Computed properties of MgRh4Al3 (I41/amd)

MgRh4Al3 was modelled from MgRh4Al3 (P4/mmm) by rearranging the Mg and Al atoms into a pattern of space group I41/amd.

Structure relaxed by r2SCAN in the program VASP. Relaxed separately: PBEsol (Quantum ESPRESSO) and the machine-learned potential PET-MAD-S 1.6.

Computing times, on virtual CPUs of a shared Intel Xeon server
Method | k-points | One run
r2SCAN (VASP) | 6×6×6 | not given
r2SCAN (GPAW) | 6×6×6 | 7.1 min on 8 CPUs
PBEsol (Quantum ESPRESSO) | 6×6×6 | not given
PET-MAD-S 1.6 | n/a | under 1 s on 1 CPU
PBEsol+DMFT (w2dynamics) | 6×6×6 | not given
One run is the wall time to compute the 16-atom cell from scratch, at fixed geometry with those k-points, plus any analysis of its bands, orbitals and charges, which differs between methods. DMFT's k-points and times are for primitive cells, which can have fewer atoms, and one run covers its bands and all the iterations of its loop.

The density of states is a broadened average over interpolated bands, and can be 20% or more from the value at the Fermi level itself. The k-mesh alone can make changes of about 3% in the density of states, so its trend here is hardly resolved.

The crystal is tetragonal (I41/amd). Its primitive cell in extended XYZ format, in Å:
16
Lattice="-4.2398 4.2398 0 -4.2398 -4.2398 0 4.2398 0 5.9879" pbc="T T T"
Mg 0 0 0
Mg -2.12 -2.12 2.994
Al -4.24 0 0
Al 0 0 2.973
Al -4.24 0 3.015
Al -2.12 -2.12 0.021
Al -2.12 -2.12 5.967
Al -2.12 2.12 2.994
Rh -4.27 -2.089 1.497
Rh -4.209 2.089 1.497
Rh -0.031 2.089 4.491
Rh 0.031 -2.089 4.491
Rh -6.329 -0.031 1.497
Rh -2.151 0.031 1.497
Rh 2.089 -0.031 4.491
Rh -2.089 0.031 4.491

Formation energy (eV/atom): r2SCAN gives −1.074, PBEsol gives −0.985, PET-MAD-S 1.6 gives −1.053
Volume per atom (Å³): r2SCAN gives 13.45, PBEsol gives 13.39, PET-MAD-S 1.6 gives 13.50
Bulk modulus (GPa): PET-MAD-S 1.6 gives 167
Density of states within 0.4 eV of E_F (states/eV per atom): r2SCAN gives 0.18, PBEsol gives 0.19

It has no band gap in r2SCAN, and the states at the Fermi level are mainly Rh d. Dynamical mean-field theory (PBEsol+DMFT in w2dynamics; U = 4.5 eV and J = 0.67 eV on Rh d) describes the paramagnet at 600 K. Such results depend on U and J. The paramagnet is a Fermi liquid. It has a mass enhancement of 1.1 and no large unscreened d moment.

At 0 K, PET-MAD-S 1.6 finds no imaginary vibration in a supercell of 64 atoms.